Relaxed structures: TiAsCl

Sheets with different numbers of (0001) layers were taken from layered TiAsCl, stacked as in the bulk. Each sheet stands free in vacuum, and its atoms and in-plane lattice relaxed.

TiAsCl (P3m1), relaxed in PBE+D3(BJ) (GPAW):
{"group": "P3m1", "cell": {"a": 3.457, "c": 5.897}, "sites": [["As", "1b", "1/3", "2/3", 0.7446], ["Cl", "1a", 0, 0, 0.2626], ["Ti", "1c", "2/3", "1/3", 0.9928]]}

A sheet of TiAsCl (P3m1), 1 layer, relaxed in PBE+D3(BJ) (GPAW):
3
Lattice="3.4678 0 0 -1.7339 3.0032 0 0 0 16.0493" pbc="T T F"
As 0 0 6.492
Ti 1.734 1.001 7.955
Cl 0 2.002 9.562

A sheet of TiAsCl (P3m1), 2 layers, relaxed in PBE+D3(BJ) (GPAW):
6
Lattice="3.4614 0 0 -1.7307 2.9977 0 0 0 21.9734" pbc="T T F"
As 0 0 6.475
Ti 1.731 0.999 7.942
Cl 0 1.998 9.538
As 0 0 12.435
Ti 1.731 0.999 13.897
Cl 0 1.998 15.505

A sheet of TiAsCl (P3m1), 3 layers, relaxed in PBE+D3(BJ) (GPAW):
9
Lattice="3.4593 0 0 -1.7297 2.9959 0 0 0 27.8974" pbc="T T F"
As 0 0 6.467
Ti 1.73 0.999 7.935
Cl 0 1.997 9.532
As 0 0 12.419
Ti 1.73 0.999 13.882
Cl 0 1.997 15.478
As 0 0 18.366
Ti 1.73 0.999 19.829
Cl 0 1.997 21.437
